Relaxed structures: MgZnV2F10

In MgZnV2F10, every V atom was replaced by Fe or Co. Each began in the structure of MgZnV2F10, and the atoms and the lattice relaxed within its symmetry.

MgZnV2F10 (C2), spin-polarized, relaxed in PBEsol (VASP):
{"group": "C2", "cell": {"a": 8.478, "b": 6.144, "c": 7.363, "beta": 116.08}, "sites": [["F", "2a", 0, 0.1217, 0], ["F", "2b", 0, 0.8781, 0.5], ["F", "4c", 0.0207, 0.6975, 0.2009], ["F", "4c", 0.0216, 0.3051, 0.7126], ["F", "4c", 0.2457, 0.0362, 0.3853], ["F", "4c", 0.247, 0.9652, 0.8835], ["Mg", "2a", 0, 0.4671, 0], ["V", "4c", 0.0013, 0.9982, 0.7516], ["Zn", "2b", 0, 0.5286, 0.5]]}

MgZnV2F10 (C2), spin-polarized, relaxed in optB88-vdW (SIESTA):
{"group": "C2", "cell": {"a": 8.539, "b": 6.161, "c": 7.465, "beta": 116.24}, "sites": [["F", "2a", 0, 0.1216, 0], ["F", "2b", 0, 0.8781, 0.5], ["F", "4c", 0.0313, 0.6981, 0.2051], ["F", "4c", 0.0316, 0.3047, 0.7165], ["F", "4c", 0.2447, 0.0479, 0.393], ["F", "4c", 0.2454, 0.9549, 0.8889], ["Mg", "2a", 0, 0.4645, 0], ["V", "4c", 0.0007, 0.9979, 0.7511], ["Zn", "2b", 0, 0.5288, 0.5]]}

MgZnFe2F10 (C2), spin-polarized, not the ground state, relaxed in PBEsol (VASP):
{"group": "C2", "cell": {"a": 8.502, "b": 6.109, "c": 7.48, "beta": 116.69}, "sites": [["F", "2a", 0, 0.1211, 0], ["F", "2b", 0, 0.8799, 0.5], ["F", "4c", 0.0256, 0.3058, 0.7125], ["F", "4c", 0.0273, 0.6995, 0.1968], ["F", "4c", 0.2465, 0.958, 0.8849], ["F", "4c", 0.247, 0.044, 0.3899], ["Fe", "4c", 0.0008, 0.997, 0.7513], ["Mg", "2a", 0, 0.4658, 0], ["Zn", "2b", 0, 0.5246, 0.5]]}

MgZnFe2F10 (C2), spin-polarized, not the ground state, relaxed in optB88-vdW (SIESTA):
{"group": "C2", "cell": {"a": 8.492, "b": 6.143, "c": 7.532, "beta": 116.34}, "sites": [["F", "2a", 0, 0.1185, 0], ["F", "2b", 0, 0.884, 0.5], ["F", "4c", 0.039, 0.3066, 0.72], ["F", "4c", 0.0433, 0.6991, 0.2046], ["F", "4c", 0.2441, 0.9407, 0.8898], ["F", "4c", 0.2461, 0.0626, 0.3967], ["Fe", "4c", 0.0005, 0.9962, 0.2492], ["Mg", "2a", 0, 0.4651, 0], ["Zn", "2b", 0, 0.522, 0.5]]}

MgZnCo2F10 (C2), spin-polarized, relaxed in PBEsol (VASP):
{"group": "C2", "cell": {"a": 8.423, "b": 6.128, "c": 7.278, "beta": 115.9}, "sites": [["Co", "4c", 0.0013, 0.9977, 0.2515], ["F", "2a", 0, 0.8716, 0], ["F", "2b", 0, 0.1249, 0.5], ["F", "4c", 0.0226, 0.6935, 0.7027], ["F", "4c", 0.025, 0.31, 0.214], ["F", "4c", 0.2378, 0.0377, 0.8841], ["F", "4c", 0.2409, 0.9652, 0.3799], ["Mg", "2b", 0, 0.4652, 0.5], ["Zn", "2a", 0, 0.5301, 0]]}

MgZnCo2F10 (C2), spin-polarized, relaxed in optB88-vdW (SIESTA):
{"group": "C2", "cell": {"a": 8.452, "b": 6.149, "c": 7.36, "beta": 115.61}, "sites": [["Co", "4c", 0.0003, 0.9971, 0.7508], ["F", "2a", 0, 0.1237, 0], ["F", "2b", 0, 0.8718, 0.5], ["F", "4c", 0.04, 0.6929, 0.2096], ["F", "4c", 0.0425, 0.3109, 0.7214], ["F", "4c", 0.2363, 0.0594, 0.3925], ["F", "4c", 0.2392, 0.9459, 0.8852], ["Mg", "2a", 0, 0.4651, 0], ["Zn", "2b", 0, 0.527, 0.5]]}
